Relaxed structures: Si4C3Ge

Biaxial strain was applied to Si4C3Ge in the (001) plane. Positive strain is tensile. The atoms and the rest of the lattice relaxed, so that the only stress is the imposed one.

Si4C3Ge (P-43m), relaxed in PBEsol+D3(BJ) (GPAW):
{"group": "P-43m", "cell": {"a": 4.634}, "sites": [["C", "3d", 0, 0, 0.5], ["Ge", "1b", 0.5, 0.5, 0.5], ["Si", "4e", 0.2259, 0.2259, 0.2259]]}

Si4C3Ge (P-43m), relaxed in MS-PBEl (VASP):
{"group": "P-43m", "cell": {"a": 4.677}, "sites": [["C", "3d", 0, 0, 0.5], ["Ge", "1b", 0.5, 0.5, 0.5], ["Si", "4e", 0.2278, 0.2278, 0.2278]]}

Si4C3Ge (P-43m), -3% biaxial strain in the (001) plane, relaxed in r2SCAN (our DFT code):
{"group": "P-42m", "cell": {"a": 4.521, "c": 4.755}, "sites": [["C", "1c", 0, 0, 0.5], ["C", "2e", 0, 0.5, 0], ["Ge", "1b", 0.5, 0.5, 0.5], ["Si", "4n", 0.2271, 0.2271, 0.2268]]}

Si4C3Ge (P-43m), -3% biaxial strain in the (001) plane, relaxed in PBEsol (our DFT code):
{"group": "P-42m", "cell": {"a": 4.513, "c": 4.759}, "sites": [["C", "1c", 0, 0, 0.5], ["C", "2e", 0, 0.5, 0], ["Ge", "1b", 0.5, 0.5, 0.5], ["Si", "4n", 0.226, 0.226, 0.2257]]}

Si4C3Ge (P-43m), -3% biaxial strain in the (001) plane, relaxed in PBEsol+D3(BJ) (GPAW):
{"group": "P-42m", "cell": {"a": 4.495, "c": 4.746}, "sites": [["C", "1c", 0, 0, 0.5], ["C", "2e", 0, 0.5, 0], ["Ge", "1b", 0.5, 0.5, 0.5], ["Si", "4n", 0.2251, 0.2251, 0.2248]]}

Si4C3Ge (P-43m), -3% biaxial strain in the (001) plane, relaxed in MS-PBEl (VASP):
{"group": "P-42m", "cell": {"a": 4.536, "c": 4.774}, "sites": [["C", "1c", 0, 0, 0.5], ["C", "2e", 0, 0.5, 0], ["Ge", "1b", 0.5, 0.5, 0.5], ["Si", "4n", 0.2269, 0.2269, 0.2265]]}

Si4C3Ge (P-43m), -3% biaxial strain in the (001) plane, relaxed in LDA (CP2K):
{"group": "P-42m", "cell": {"a": 4.474, "c": 4.712}, "sites": [["C", "1c", 0, 0, 0.5], ["C", "2e", 0, 0.5, 0], ["Ge", "1b", 0.5, 0.5, 0.5], ["Si", "4n", 0.2268, 0.2268, 0.2264]]}

Si4C3Ge (P-43m), -1.5% biaxial strain in the (001) plane, relaxed in r2SCAN (our DFT code):
{"group": "P-42m", "cell": {"a": 4.591, "c": 4.708}, "sites": [["C", "1c", 0, 0, 0.5], ["C", "2e", 0, 0.5, 0], ["Ge", "1b", 0.5, 0.5, 0.5], ["Si", "4n", 0.2276, 0.2276, 0.2275]]}

Si4C3Ge (P-43m), -1.5% biaxial strain in the (001) plane, relaxed in PBEsol (our DFT code):
{"group": "P-42m", "cell": {"a": 4.583, "c": 4.707}, "sites": [["C", "1c", 0, 0, 0.5], ["C", "2e", 0, 0.5, 0], ["Ge", "1b", 0.5, 0.5, 0.5], ["Si", "4n", 0.2264, 0.2264, 0.2262]]}

Si4C3Ge (P-43m), -1.5% biaxial strain in the (001) plane, relaxed in PBEsol+D3(BJ) (GPAW):
{"group": "P-42m", "cell": {"a": 4.565, "c": 4.691}, "sites": [["C", "1c", 0, 0, 0.5], ["C", "2e", 0, 0.5, 0], ["Ge", "1b", 0.5, 0.5, 0.5], ["Si", "4n", 0.2256, 0.2256, 0.2254]]}

Si4C3Ge (P-43m), -1.5% biaxial strain in the (001) plane, relaxed in MS-PBEl (VASP):
{"group": "P-42m", "cell": {"a": 4.607, "c": 4.727}, "sites": [["C", "1c", 0, 0, 0.5], ["C", "2e", 0, 0.5, 0], ["Ge", "1b", 0.5, 0.5, 0.5], ["Si", "4n", 0.2273, 0.2273, 0.2271]]}

Si4C3Ge (P-43m), -1.5% biaxial strain in the (001) plane, relaxed in LDA (CP2K):
{"group": "P-42m", "cell": {"a": 4.543, "c": 4.663}, "sites": [["C", "1c", 0, 0, 0.5], ["C", "2e", 0, 0.5, 0], ["Ge", "1b", 0.5, 0.5, 0.5], ["Si", "4n", 0.2271, 0.2271, 0.2269]]}

Si4C3Ge (P-43m), +1.5% biaxial strain in the (001) plane, relaxed in r2SCAN (our DFT code):
{"group": "P-42m", "cell": {"a": 4.73, "c": 4.612}, "sites": [["C", "1c", 0, 0, 0.5], ["C", "2e", 0, 0.5, 0], ["Ge", "1b", 0.5, 0.5, 0.5], ["Si", "4n", 0.2283, 0.2283, 0.2284]]}

Si4C3Ge (P-43m), +1.5% biaxial strain in the (001) plane, relaxed in PBEsol (our DFT code):
{"group": "P-42m", "cell": {"a": 4.722, "c": 4.597}, "sites": [["C", "1c", 0, 0, 0.5], ["C", "2e", 0, 0.5, 0], ["Ge", "1b", 0.5, 0.5, 0.5], ["Si", "4n", 0.2269, 0.2269, 0.227]]}

Si4C3Ge (P-43m), +1.5% biaxial strain in the (001) plane, relaxed in PBEsol+D3(BJ) (GPAW):
{"group": "P-42m", "cell": {"a": 4.704, "c": 4.576}, "sites": [["C", "1c", 0, 0, 0.5], ["C", "2e", 0, 0.5, 0], ["Ge", "1b", 0.5, 0.5, 0.5], ["Si", "4n", 0.2262, 0.2262, 0.2263]]}

Si4C3Ge (P-43m), +1.5% biaxial strain in the (001) plane, relaxed in MS-PBEl (VASP):
{"group": "P-42m", "cell": {"a": 4.747, "c": 4.624}, "sites": [["C", "1c", 0, 0, 0.5], ["C", "2e", 0, 0.5, 0], ["Ge", "1b", 0.5, 0.5, 0.5], ["Si", "4n", 0.2281, 0.2281, 0.2282]]}

Si4C3Ge (P-43m), +1.5% biaxial strain in the (001) plane, relaxed in LDA (CP2K):
{"group": "P-42m", "cell": {"a": 4.681, "c": 4.56}, "sites": [["C", "1c", 0, 0, 0.5], ["C", "2e", 0, 0.5, 0], ["Ge", "1b", 0.5, 0.5, 0.5], ["Si", "4n", 0.2277, 0.2277, 0.2279]]}

Si4C3Ge (P-43m), +3% biaxial strain in the (001) plane, relaxed in r2SCAN (our DFT code):
{"group": "P-42m", "cell": {"a": 4.8, "c": 4.564}, "sites": [["C", "1c", 0, 0, 0.5], ["C", "2e", 0, 0.5, 0], ["Ge", "1b", 0.5, 0.5, 0.5], ["Si", "4n", 0.2285, 0.2285, 0.2287]]}

Si4C3Ge (P-43m), +3% biaxial strain in the (001) plane, relaxed in PBEsol (our DFT code):
{"group": "P-42m", "cell": {"a": 4.792, "c": 4.542}, "sites": [["C", "1c", 0, 0, 0.5], ["C", "2e", 0, 0.5, 0], ["Ge", "1b", 0.5, 0.5, 0.5], ["Si", "4n", 0.2271, 0.2271, 0.2273]]}

Si4C3Ge (P-43m), +3% biaxial strain in the (001) plane, relaxed in PBEsol+D3(BJ) (GPAW):
{"group": "P-42m", "cell": {"a": 4.773, "c": 4.519}, "sites": [["C", "1c", 0, 0, 0.5], ["C", "2e", 0, 0.5, 0], ["Ge", "1b", 0.5, 0.5, 0.5], ["Si", "4n", 0.2264, 0.2264, 0.2265]]}

Si4C3Ge (P-43m), +3% biaxial strain in the (001) plane, relaxed in MS-PBEl (VASP):
{"group": "P-42m", "cell": {"a": 4.817, "c": 4.571}, "sites": [["C", "1c", 0, 0, 0.5], ["C", "2e", 0, 0.5, 0], ["Ge", "1b", 0.5, 0.5, 0.5], ["Si", "4n", 0.2283, 0.2283, 0.2285]]}

Si4C3Ge (P-43m), +3% biaxial strain in the (001) plane, relaxed in LDA (CP2K):
{"group": "P-42m", "cell": {"a": 4.75, "c": 4.509}, "sites": [["C", "1c", 0, 0, 0.5], ["C", "2e", 0, 0.5, 0], ["Ge", "1b", 0.5, 0.5, 0.5], ["Si", "4n", 0.2279, 0.2279, 0.2281]]}

Si4C3Ge (P-43m), +3% biaxial strain in the (001) plane, other dimensions held, relaxed in r2SCAN (our DFT code):
{"group": "P-42m", "cell": {"a": 4.8, "c": 4.661}, "sites": [["C", "1c", 0, 0, 0.5], ["C", "2e", 0, 0.5, 0], ["Ge", "1b", 0.5, 0.5, 0.5], ["Si", "4n", 0.2291, 0.2291, 0.2292]]}

Si4C3Ge (P-43m), +3% biaxial strain in the (001) plane, other dimensions held, relaxed in PBEsol (our DFT code):
{"group": "P-42m", "cell": {"a": 4.792, "c": 4.652}, "sites": [["C", "1c", 0, 0, 0.5], ["C", "2e", 0, 0.5, 0], ["Ge", "1b", 0.5, 0.5, 0.5], ["Si", "4n", 0.2275, 0.2275, 0.2278]]}

Si4C3Ge (P-43m), +3% biaxial strain in the (001) plane, other dimensions held, relaxed in PBEsol+D3(BJ) (GPAW):
{"group": "P-42m", "cell": {"a": 4.773, "c": 4.634}, "sites": [["C", "1c", 0, 0, 0.5], ["C", "2e", 0, 0.5, 0], ["Ge", "1b", 0.5, 0.5, 0.5], ["Si", "4n", 0.2269, 0.2269, 0.2271]]}

Si4C3Ge (P-43m), +3% biaxial strain in the (001) plane, other dimensions held, relaxed in MS-PBEl (VASP):
{"group": "P-42m", "cell": {"a": 4.817, "c": 4.677}, "sites": [["C", "1c", 0, 0, 0.5], ["C", "2e", 0, 0.5, 0], ["Ge", "1b", 0.5, 0.5, 0.5], ["Si", "4n", 0.2289, 0.2289, 0.229]]}

Si4C3Ge (P-43m), +3% biaxial strain in the (001) plane, other dimensions held, relaxed in LDA (CP2K):
{"group": "P-42m", "cell": {"a": 4.75, "c": 4.612}, "sites": [["C", "1c", 0, 0, 0.5], ["C", "2e", 0, 0.5, 0], ["Ge", "1b", 0.5, 0.5, 0.5], ["Si", "4n", 0.2284, 0.2284, 0.2286]]}
